Relaxed structures: Rb2AgAuTe2

In Rb2AgAuTe2, every Te atom was replaced by S or Se. Each began in the structure of Rb2AgAuTe2, and the atoms and the lattice relaxed within its symmetry.

Rb2AgAuTe2 (P-6m2), relaxed in PBEsol (VASP):
{"group": "P-6m2", "cell": {"a": 4.71, "c": 10.341}, "sites": [["Ag", "1a", 0, 0, 0], ["Au", "1d", "1/3", "2/3", 0.5], ["Rb", "2i", "2/3", "1/3", 0.2501], ["Te", "1b", 0, 0, 0.5], ["Te", "1c", "1/3", "2/3", 0]]}

Rb2AgAuTe2 (P-6m2), relaxed in r2SCAN+D3(BJ) (VASP):
{"group": "P-6m2", "cell": {"a": 4.75, "c": 10.175}, "sites": [["Ag", "1a", 0, 0, 0], ["Au", "1d", "1/3", "2/3", 0.5], ["Rb", "2i", "2/3", "1/3", 0.2503], ["Te", "1b", 0, 0, 0.5], ["Te", "1c", "1/3", "2/3", 0]]}

Rb2AgAuTe2 (P-6m2), relaxed in mBEEF (VASP):
{"group": "P-6m2", "cell": {"a": 4.734, "c": 10.717}, "sites": [["Ag", "1a", 0, 0, 0], ["Au", "1d", "1/3", "2/3", 0.5], ["Rb", "2i", "2/3", "1/3", 0.2501], ["Te", "1b", 0, 0, 0.5], ["Te", "1c", "1/3", "2/3", 0]]}

Rb2AgAuTe2 (P-6m2), relaxed in HSE06 (VASP):
{"group": "P-6m2", "cell": {"a": 4.766, "c": 10.541}, "sites": [["Ag", "1a", 0, 0, 0], ["Au", "1d", "1/3", "2/3", 0.5], ["Rb", "2i", "2/3", "1/3", 0.2503], ["Te", "1b", 0, 0, 0.5], ["Te", "1c", "1/3", "2/3", 0]]}

Rb2AgAuS2 (P-6m2), unstable to distortion according to a learned potential, relaxed in PBEsol (VASP):
{"group": "P-6m2", "cell": {"a": 4.286, "c": 9.843}, "sites": [["Ag", "1a", 0, 0, 0], ["Au", "1d", "1/3", "2/3", 0.5], ["Rb", "2i", "2/3", "1/3", 0.2485], ["S", "1b", 0, 0, 0.5], ["S", "1c", "1/3", "2/3", 0]]}

Rb2AgAuS2 (P-6m2), unstable to distortion according to a learned potential, relaxed in r2SCAN+D3(BJ) (VASP):
{"group": "P-6m2", "cell": {"a": 4.327, "c": 9.703}, "sites": [["Ag", "1a", 0, 0, 0], ["Au", "1d", "1/3", "2/3", 0.5], ["Rb", "2i", "2/3", "1/3", 0.2484], ["S", "1b", 0, 0, 0.5], ["S", "1c", "1/3", "2/3", 0]]}

Rb2AgAuS2 (P-6m2), unstable to distortion according to a learned potential, relaxed in mBEEF (VASP):
{"group": "P-6m2", "cell": {"a": 4.352, "c": 10.113}, "sites": [["Ag", "1a", 0, 0, 0], ["Au", "1d", "1/3", "2/3", 0.5], ["Rb", "2i", "2/3", "1/3", 0.2485], ["S", "1b", 0, 0, 0.5], ["S", "1c", "1/3", "2/3", 0]]}

Rb2AgAuS2 (P-6m2), unstable to distortion according to a learned potential, relaxed in HSE06 (VASP):
{"group": "P-6m2", "cell": {"a": 4.353, "c": 9.924}, "sites": [["Ag", "1a", 0, 0, 0], ["Au", "1d", "1/3", "2/3", 0.5], ["Rb", "2i", "2/3", "1/3", 0.2497], ["S", "1b", 0, 0, 0.5], ["S", "1c", "1/3", "2/3", 0]]}

Rb2AgAuSe2 (P-6m2), relaxed in PBEsol (VASP):
{"group": "P-6m2", "cell": {"a": 4.468, "c": 9.977}, "sites": [["Ag", "1a", 0, 0, 0], ["Au", "1d", "1/3", "2/3", 0.5], ["Rb", "2i", "2/3", "1/3", 0.2492], ["Se", "1b", 0, 0, 0.5], ["Se", "1c", "1/3", "2/3", 0]]}

Rb2AgAuSe2 (P-6m2), relaxed in r2SCAN+D3(BJ) (VASP):
{"group": "P-6m2", "cell": {"a": 4.505, "c": 9.814}, "sites": [["Ag", "1a", 0, 0, 0], ["Au", "1d", "1/3", "2/3", 0.5], ["Rb", "2i", "2/3", "1/3", 0.2491], ["Se", "1b", 0, 0, 0.5], ["Se", "1c", "1/3", "2/3", 0]]}

Rb2AgAuSe2 (P-6m2), relaxed in mBEEF (VASP):
{"group": "P-6m2", "cell": {"a": 4.517, "c": 10.274}, "sites": [["Ag", "1a", 0, 0, 0], ["Au", "1d", "1/3", "2/3", 0.5], ["Rb", "2i", "2/3", "1/3", 0.2492], ["Se", "1b", 0, 0, 0.5], ["Se", "1c", "1/3", "2/3", 0]]}

Rb2AgAuSe2 (P-6m2), held on the lattice of Rb2AgAuTe2, relaxed in r2SCAN (VASP):
{"group": "P-6m2", "cell": {"a": 4.771, "c": 10.411}, "sites": [["Ag", "1a", 0, 0, 0], ["Au", "1d", "1/3", "2/3", 0.5], ["Rb", "2i", "2/3", "1/3", 0.2499], ["Se", "1b", 0, 0, 0.5], ["Se", "1c", "1/3", "2/3", 0]]}

Rb2AgAuSe2 (P-6m2), held on the lattice of Rb2AgAuTe2, relaxed in PBEsol (VASP):
{"group": "P-6m2", "cell": {"a": 4.71, "c": 10.341}, "sites": [["Ag", "1a", 0, 0, 0], ["Au", "1d", "1/3", "2/3", 0.5], ["Rb", "2i", "2/3", "1/3", 0.2497], ["Se", "1b", 0, 0, 0.5], ["Se", "1c", "1/3", "2/3", 0]]}

Rb2AgAuSe2 (P-6m2), held on the lattice of Rb2AgAuTe2, relaxed in r2SCAN+D3(BJ) (VASP):
{"group": "P-6m2", "cell": {"a": 4.75, "c": 10.175}, "sites": [["Ag", "1a", 0, 0, 0], ["Au", "1d", "1/3", "2/3", 0.5], ["Rb", "2i", "2/3", "1/3", 0.2497], ["Se", "1b", 0, 0, 0.5], ["Se", "1c", "1/3", "2/3", 0]]}

Rb2AgAuSe2 (P-6m2), held on the lattice of Rb2AgAuTe2, relaxed in mBEEF (VASP):
{"group": "P-6m2", "cell": {"a": 4.734, "c": 10.716}, "sites": [["Ag", "1a", 0, 0, 0], ["Au", "1d", "1/3", "2/3", 0.5], ["Rb", "2i", "2/3", "1/3", 0.2497], ["Se", "1b", 0, 0, 0.5], ["Se", "1c", "1/3", "2/3", 0]]}
